Crystal record: LaTiAl4 (P6/mmm)

LaTiAl4 was derived from SrTiGa4 (P6/mmm; itself made from YGa2 by substitution) by replacing Sr by La, then replacing Ga by Al.

Structure relaxed by PBEsol in a DFT program. Relaxed separately: the machine-learned potential PET-OMat-S.

Computing times, on virtual CPUs of a shared Intel Xeon (Granite Rapids) server
Method | k-points | One run
PBEsol | 9×9×5 | 15 s on 1 CPU
PET-OMat-S | n/a | under 1 s on 1 CPU
One run is the wall time to compute the 6-atom cell from scratch, at fixed geometry with those k-points, plus any analysis of its bands, orbitals and charges, which differs between methods.

The density of states is a broadened average over interpolated bands, and can be 20% or more from the value at the Fermi level itself.

Property | PBEsol | PET-OMat-S
Formation energy (eV/atom) | −0.352 | −0.352
Volume per atom (Å³) | 19.65 | 20.33
Bulk modulus (GPa) | n/a | 74
Density of states at E_F (states/eV per atom) | 0.61 | n/a

It has no band gap in PBEsol.

At 0 K, PET-OMat-S finds a vibration that is very soft or unstable.

data_LaTiAl4
_symmetry_space_group_name_H-M 'P6/mmm'
_symmetry_Int_Tables_number 191
_cell_length_a 4.45
_cell_length_b 4.45
_cell_length_c 6.873
_cell_angle_alpha 90
_cell_angle_beta 90
_cell_angle_gamma 120
loop_
_atom_site_label
_atom_site_fract_x
_atom_site_fract_y
_atom_site_fract_z
Ti1 0 0 0
Al1 0.3333 0.6667 0.2095
La1 0 0 0.5